Relaxed structures: Sc3AgIn2

Films of Sc3AgIn2 with (110) faces were cut to different thicknesses. Each has the bulk's composition, and bare surfaces. Indices refer to the conventional cell of the ordered crystal (P4/mmm). The in-plane lattice was held at the bulk's, and all atoms relaxed.

Sc3AgIn2 (P4/mmm), relaxed in PBEsol:
{"group": "P4/mmm", "cell": {"a": 3.358, "c": 11.135}, "sites": [["Ag", "1d", 0.5, 0.5, 0.5], ["In", "2h", 0.5, 0.5, 0.1753], ["Sc", "1a", 0, 0, 0], ["Sc", "2g", 0, 0, 0.3482]]}

Sc3AgIn2 (P4/mmm), relaxed in r2SCAN+SOC:
{"group": "P4/mmm", "cell": {"a": 3.399, "c": 11.202}, "sites": [["Ag", "1d", 0.5, 0.5, 0.5], ["In", "2h", 0.5, 0.5, 0.1757], ["Sc", "1a", 0, 0, 0], ["Sc", "2g", 0, 0, 0.3487]]}

The (110) surface of Sc3AgIn2 (P4/mmm), 4.7 Å film, relaxed in r2SCAN:
12
Lattice="11.1937 0 0 0 4.8114 0 0 0 15.3744" pbc="T T F"
Sc 0 2.406 6.331
In 1.854 0 6.438
In 9.34 0 6.438
Sc 3.728 2.406 6.511
Sc 7.466 2.406 6.511
Ag 5.597 0 6.821
Ag 5.597 2.406 8.554
Sc 3.728 0 8.863
Sc 7.466 0 8.863
In 1.854 2.406 8.936
In 9.34 2.406 8.936
Sc 0 0 9.043

The (110) surface of Sc3AgIn2 (P4/mmm), 4.7 Å film, relaxed in PBEsol:
12
Lattice="11.1352 0 0 0 4.7489 0 0 0 15.3744" pbc="T T F"
Sc 0 2.374 6.32
In 1.843 0 6.508
In 9.293 0 6.508
Sc 3.745 2.374 6.517
Sc 7.39 2.374 6.517
Ag 5.568 0 6.811
Ag 5.568 2.374 8.563
Sc 3.745 0 8.858
Sc 7.39 0 8.858
In 1.843 2.374 8.866
In 9.293 2.374 8.866
Sc 0 0 9.054

The (110) surface of Sc3AgIn2 (P4/mmm), 4.7 Å film, relaxed in r2SCAN+SOC:
12
Lattice="11.2024 0 0 0 4.8073 0 0 0 15.3744" pbc="T T F"
Sc 0 2.404 6.331
In 1.856 0 6.439
In 9.347 0 6.439
Sc 3.73 2.404 6.511
Sc 7.472 2.404 6.511
Ag 5.601 0 6.823
Ag 5.601 2.404 8.552
Sc 3.73 0 8.863
Sc 7.472 0 8.863
In 1.856 2.404 8.936
In 9.347 2.404 8.936
Sc 0 0 9.043

The (110) surface of Sc3AgIn2 (P4/mmm), 7.1 Å film, relaxed in r2SCAN:
18
Lattice="11.1937 0 0 0 4.8114 0 0 0 17.7489" pbc="T T F"
In 1.929 0 6.374
In 9.265 0 6.374
Sc 0 2.406 6.491
Sc 3.836 2.406 6.455
Sc 7.358 2.406 6.455
Ag 5.597 0 6.693
Sc 0 0 8.874
Sc 3.884 0 8.874
Sc 7.31 0 8.874
In 1.973 2.406 8.874
Ag 5.597 2.406 8.874
In 9.221 2.406 8.874
Ag 5.597 0 11.056
Sc 0 2.406 11.258
Sc 3.836 2.406 11.294
Sc 7.358 2.406 11.294
In 1.929 0 11.375
In 9.265 0 11.375

The (110) surface of Sc3AgIn2 (P4/mmm), 7.1 Å film, relaxed in PBEsol:
18
Lattice="11.1352 0 0 0 4.7489 0 0 0 17.7489" pbc="T T F"
In 1.92 0 6.426
In 9.215 0 6.426
Sc 0 2.374 6.542
Sc 3.836 2.374 6.471
Sc 7.3 2.374 6.471
Ag 5.568 0 6.712
Sc 0 0 8.874
Sc 3.869 0 8.874
Sc 7.266 0 8.874
In 1.973 2.374 8.874
Ag 5.568 2.374 8.874
In 9.162 2.374 8.874
Ag 5.568 0 11.036
Sc 0 2.374 11.207
In 1.92 0 11.323
In 9.215 0 11.323
Sc 3.836 2.374 11.277
Sc 7.3 2.374 11.277

The (110) surface of Sc3AgIn2 (P4/mmm), 7.1 Å film, relaxed in r2SCAN+SOC:
18
Lattice="11.2024 0 0 0 4.8073 0 0 0 17.7489" pbc="T T F"
In 1.931 0 6.378
In 9.271 0 6.378
Sc 0 2.404 6.491
Sc 3.84 2.404 6.455
Sc 7.363 2.404 6.455
Ag 5.601 0 6.695
Sc 0 0 8.874
Sc 3.887 0 8.874
Sc 7.316 0 8.874
In 1.974 2.404 8.874
Ag 5.601 2.404 8.874
In 9.229 2.404 8.874
Ag 5.601 0 11.054
Sc 0 2.404 11.257
Sc 3.84 2.404 11.294
Sc 7.363 2.404 11.294
In 1.931 0 11.371
In 9.271 0 11.371

The (110) surface of Sc3AgIn2 (P4/mmm), 9.5 Å film, relaxed in r2SCAN:
24
Lattice="11.1937 0 0 0 4.8114 0 0 0 20.1233" pbc="T T F"
In 1.916 0 6.357
In 9.278 0 6.357
Sc 0 2.406 6.419
Sc 3.803 2.406 6.447
Sc 7.391 2.406 6.447
Ag 5.597 0 6.68
Ag 5.597 2.406 8.733
Sc 0 0 8.886
Sc 3.894 0 8.875
Sc 7.3 0 8.875
In 1.962 2.406 8.856
In 9.231 2.406 8.856
Sc 0 2.406 11.238
Sc 3.894 2.406 11.248
Sc 7.3 2.406 11.248
In 1.962 0 11.268
In 9.231 0 11.268
Ag 5.597 0 11.39
Ag 5.597 2.406 13.443
Sc 0 0 13.705
Sc 3.803 0 13.677
Sc 7.391 0 13.677
In 1.916 2.406 13.766
In 9.278 2.406 13.766

The (110) surface of Sc3AgIn2 (P4/mmm), 9.5 Å film, relaxed in PBEsol:
24
Lattice="11.1352 0 0 0 4.7489 0 0 0 20.1233" pbc="T T F"
In 1.907 0 6.44
In 9.229 0 6.44
Sc 0 2.374 6.47
Sc 3.809 2.374 6.483
Sc 7.326 2.374 6.483
Ag 5.568 0 6.719
Ag 5.568 2.374 8.758
Sc 0 0 8.914
Sc 3.87 0 8.891
Sc 7.265 0 8.891
In 1.957 2.374 8.86
In 9.179 2.374 8.86
Sc 0 2.374 11.209
Sc 3.87 2.374 11.232
Sc 7.265 2.374 11.232
In 1.957 0 11.264
In 9.179 0 11.264
Ag 5.568 0 11.365
Ag 5.568 2.374 13.404
Sc 3.809 0 13.64
Sc 7.326 0 13.64
Sc 0 0 13.653
In 1.907 2.374 13.683
In 9.229 2.374 13.683

The (110) surface of Sc3AgIn2 (P4/mmm), 9.5 Å film, relaxed in r2SCAN+SOC:
24
Lattice="11.2024 0 0 0 4.8073 0 0 0 20.1233" pbc="T T F"
In 1.919 0 6.365
In 9.283 0 6.365
Sc 0 2.404 6.42
Sc 3.808 2.404 6.448
Sc 7.394 2.404 6.448
Ag 5.601 0 6.682
Ag 5.601 2.404 8.733
Sc 0 0 8.888
Sc 3.897 0 8.876
Sc 7.305 0 8.876
In 1.964 2.404 8.854
In 9.238 2.404 8.854
Sc 0 2.404 11.236
Sc 3.897 2.404 11.247
Sc 7.305 2.404 11.247
In 1.964 0 11.269
In 9.238 0 11.269
Ag 5.601 0 11.391
Ag 5.601 2.404 13.441
Sc 0 0 13.703
Sc 3.808 0 13.676
Sc 7.394 0 13.676
In 1.919 2.404 13.758
In 9.283 2.404 13.758
